Computed properties of SrCP2 (R-3m)

SrCP2 was modelled from SrCN2 (R-3m) by replacing N by P.

VASP relaxed the cell in r2SCAN, with PBE PAW potentials (C, P, Sr_sv), a 520 eV cutoff, Gaussian smearing of 0.02 eV. That geometry also served for the hybrid PBE0@PBE (GPAW). A copy was also relaxed with PBEsol (VASP).

Computing times, on virtual CPUs of a shared Intel Xeon server
Method | k-points | One run
r2SCAN (VASP) | 8×8×8 | not given
r2SCAN (GPAW) | 8×8×8 | 4.3 min on 8 CPUs
PBEsol (VASP) | 8×8×8 | not given
GLLB-SC (GPAW) | 8×8×8 | 4 min on 2 CPUs
PBE0@PBE (GPAW) | 5×5×5 | 4.1 min on 4 CPUs
One run is the wall time to compute the 4-atom cell from scratch, at fixed geometry with those k-points, plus any analysis of its bands, orbitals and charges, which differs between methods.

The PBE0@PBE k-mesh misses a band edge, which was reached by a step of 0.53 eV along the r2SCAN bands. The formation energy's elemental references include diamond-cubic C and orthorhombic P.

data_SrCP2
_symmetry_space_group_name_H-M 'R-3m'
_symmetry_Int_Tables_number 166
_cell_length_a 4.889
_cell_length_b 4.889
_cell_length_c 17.871
_cell_angle_alpha 90
_cell_angle_beta 90
_cell_angle_gamma 120
loop_
_atom_site_label
_atom_site_fract_x
_atom_site_fract_y
_atom_site_fract_z
C1 0 0 0
P1 0 0 0.0914
Sr1 0 0 0.5

Sr has 6 P at 3.13 Å.

At 0 K, PBEsol finds almost no stiffness against one strain.

Band gap (eV): r2SCAN gives 1.17, PBE0@PBE gives 2.17, PBEsol gives 0.79
Formation energy (eV/atom): r2SCAN gives −0.204, PBEsol gives −0.007
Volume per atom (Å³): r2SCAN gives 30.83, PBEsol gives 29.84
Harmonic-mean electron mass (m_e): r2SCAN gives 0.312, PBEsol gives 0.235
Harmonic-mean hole mass (m_e): r2SCAN gives 0.30, PBEsol gives 0.22
Highest TO phonon at Γ (cm⁻¹): PBEsol gives 1278

In r2SCAN the gap is direct; the valence edge is mainly P p; the conduction edge is mainly C p and Sr d.